Ag3CuIn4 (Pmm2)

The starting structure is that of Ag (P6_3/mmc), with 1/2 of the Ag replaced by In and 1/8 of the Ag replaced by Cu in one ordered arrangement.

Method
The geometry is from r2SCAN (VASP, 500 eV cutoff) under symmetry constraints. Values from PBE (VASP) and the machine-learned potential PET-OMat-S follow a separate relaxation.

Computing times, on virtual CPUs of a shared server
Method | k-points | One run
r2SCAN (VASP) | 12×5×7 | not given
r2SCAN (GPAW) | 12×5×7 | 3.9 min on 8 CPUs
PBE (VASP) | 12×5×7 | not given
LAK (VASP) | 12×5×7 | not given
PET-OMat-S | n/a | under 1 s on 1 CPU
One run is the wall time to compute the 8-atom cell from scratch, at fixed geometry with those k-points, plus any analysis of its bands, orbitals and charges, which differs between methods.

A machine-learned potential finds that this structure, once disturbed, distorts and gains at least 9 meV per atom. The density of states is a broadened average over interpolated bands, and can be 20% or more from the value at the Fermi level itself. The k-mesh alone can make changes of about 3% in the density of states, so its trend here is hardly resolved.

Properties
Method | Formation energy (eV/atom) | Volume per atom (Å³) | Density of states at E_F (states/eV per atom)
r2SCAN | 0.047 | 20.38 | 0.32
PBE | 0.050 | 21.31 | 0.38
PET-OMat-S | 0.034 | 20.79 | n/a

It has no band gap in r2SCAN.

Stability
At 0 K, PET-OMat-S finds almost no stiffness against one strain. In r2SCAN it is unstable against its elements.

Structure
The crystal is orthorhombic, Pmm2 (No. 25), with a = 3.142 Å, b = 8.772 Å, c = 5.915 Å. Its sites are Cu 1d (1/2, 1/2, 0.715); Ag 1b (0, 1/2, 0.097), 1c (1/2, 0, 0.379), 1a (0, 0, 0.790); In 2h (1/2, 0.233, 0.008), 2g (0, 0.286, 0.502).